Pt4Mg3In5 (P-43m)

This crystal was derived from PtIn2 (Fm-3m) by replacing 37.5% of the In by Mg in an ordered pattern.

The geometry is from r2SCAN (our DFT code, 500 eV cutoff) under symmetry constraints. Values from the hybrid HSE06 (our DFT code), PBEsol (our DFT code) and the machine-learned potential PET-OMat-S follow a separate relaxation.

Computing times, on virtual CPUs of a shared AMD EPYC server
Method | k-points | One run
r2SCAN (our DFT code) | 5×5×5 | 39 s on 1 CPU
PBEsol (our DFT code) | 5×5×5 | 26 s on 1 CPU
MS-PBEl (VASP) | 5×5×5 | not given
HSE06 (our DFT code) | 5×5×5 | 42 s on 8 CPUs
PET-OMat-S | n/a | under 1 s on 1 CPU
One run is the wall time to compute the 12-atom cell from scratch, at fixed geometry with those k-points, plus any analysis of its bands, orbitals and charges, which differs between methods.

HSE06 tends to make a metal's bands too wide and its moments too large, so a GGA is often nearer to measurement. The density of states is a broadened average over interpolated bands, and can be 20% or more from the value at the Fermi level itself.

The crystal is cubic (P-43m). Its primitive cell in POSCAR format:
Pt4Mg3In5
1.0
0 0 -6.3416
0 -6.3416 0
-6.3416 0 0
In Mg Pt
5 3 4
Direct
0.75 0.75 0.75
0.75 0.25 0.25
0.25 0.75 0.25
0.25 0.25 0.75
0.75 0.25 0.75
0.25 0.25 0.25
0.25 0.75 0.75
0.75 0.75 0.25
0 0 0
0 0.5 0.5
0.5 0 0.5
0.5 0.5 0

At 0 K, r2SCAN finds no imaginary vibration at the zone centre.

Property | r2SCAN | HSE06 | PBEsol | PET-OMat-S
Formation energy (eV/atom) | −0.663 | −0.672 | −0.544 | −0.573
Volume per atom (Å³) | 21.25 | 21.35 | 21.00 | 21.95
Bulk modulus (GPa) | n/a | 93 | 96 | 82
Density of states within 0.4 eV of E_F (states/eV per atom) | 0.42 | 0.38 | 0.43 | n/a

It has no band gap in r2SCAN, and the states at the Fermi level are mainly In p. It has none in HSE06 either.